Relaxed structures: SrHfZn4Sb4

The amount of In in SrHfZn4Sb4 was varied, by putting it in place of one Zn atom (7-fold site) in cells of 20 and 10 atoms. In each cell the atoms and the lattice relaxed.

SrHfZn4Sb4 (P2/m), relaxed in PBE (CP2K):
{"group": "P2/m", "cell": {"a": 6.905, "b": 4.906, "c": 7.269, "beta": 91.53}, "sites": [["Hf", "1f", 0, 0.5, 0.5], ["Sb", "2m", 0.2393, 0, 0.4245], ["Sb", "2n", 0.2837, 0.5, 0.8176], ["Sr", "1a", 0, 0, 0], ["Zn", "2m", 0.4718, 0, 0.8216], ["Zn", "2n", 0.2944, 0.5, 0.2062]]}

In substituting for Zn (7-fold site) in SrHfZn4Sb4 (P2/m), 12.5% In, relaxed in PBEsol (VASP):
20
Lattice="-6.863 4.9346 -0.0274 6.863 4.9346 0.0274 0.0585 -4.9346 -6.9998" pbc="T T T"
Sb 1.93 -2.467 -5.864
Sb 1.992 2.467 -5.83
Zn -1.977 -2.467 -5.678
In -2.028 2.467 -5.707
Zn -3.741 -0.052 -5.303
Zn 3.122 0.052 -5.276
Sb -1.359 -0.048 -4.05
Sb -1.359 4.982 -4.05
Hf 0.064 -2.467 -3.63
Hf 0.007 2.467 -3.608
Sb 1.764 -0.003 -2.899
Sb 1.764 4.937 -2.899
Zn -4.789 2.467 -1.58
Zn 2.053 2.467 -1.58
Sb 4.82 2.467 -1.576
Sb -1.999 2.467 -1.441
Zn -3.273 4.915 -0.876
Zn 3.59 4.954 -0.848
Sr -0.027 -0.001 -0.152
Sr -0.027 4.936 -0.152

In substituting for Zn (7-fold site) in SrHfZn4Sb4 (P2/m), 12.5% In, relaxed in PBE (CP2K):
20
Lattice="-7.0054 5.0623 -0.02 7.0054 5.0623 0.02 0.0677 -5.0623 -7.1298" pbc="T T T"
Sb 1.968 -2.531 -5.948
Sb 2.024 2.531 -5.934
Zn -1.992 -2.531 -5.805
In -2.079 2.531 -5.805
Zn -3.792 -0.074 -5.381
Zn 3.214 0.074 -5.36
Sb -1.344 -0.043 -4.126
Sb -1.344 5.105 -4.126
Hf 0.039 -2.531 -3.703
Hf 0.01 2.531 -3.678
Sb 1.787 0 -2.95
Sb 1.787 5.062 -2.95
Zn -4.915 2.531 -1.604
Zn 2.082 2.531 -1.595
Sb 4.919 2.531 -1.602
Sb -2.048 2.531 -1.492
Zn -3.328 5.039 -0.915
Zn 3.677 5.085 -0.895
Sr -0.028 0.008 -0.15
Sr -0.028 5.054 -0.15

In substituting for Zn (7-fold site) in SrHfZn4Sb4 (P2/m), 25% In, relaxed in PBEsol (VASP):
10
Lattice="0 -5.037 0 -6.8671 0 -0.0395 0.0461 0 -7.001" pbc="T T T"
Sb -4.958 -2.518 -5.897
In -2.032 -2.518 -5.663
Zn -3.741 0 -5.328
Sb -1.304 0 -3.968
Hf -6.812 -2.518 -3.638
Sb -5.089 0 -2.957
Zn -4.815 -2.518 -1.623
Sb -2.057 -2.518 -1.571
Zn -3.281 0 -0.882
Sr -0.038 0 -0.175

In substituting for Zn (7-fold site) in SrHfZn4Sb4 (P2/m), 25% In, relaxed in PBE (CP2K):
10
Lattice="0 -5.1784 0 -7.0206 0 -0.034 0.0534 0 -7.1178" pbc="T T T"
Sb -5.091 -2.589 -5.983
In -2.103 -2.589 -5.742
Zn -3.802 0 -5.391
Sb -1.261 0 -4.051
Hf -6.973 -2.589 -3.694
Sb -5.219 0 -2.998
Zn -4.928 -2.589 -1.655
Sb -2.105 -2.589 -1.595
Zn -3.341 0 -0.912
Sr -0.039 0 -0.179
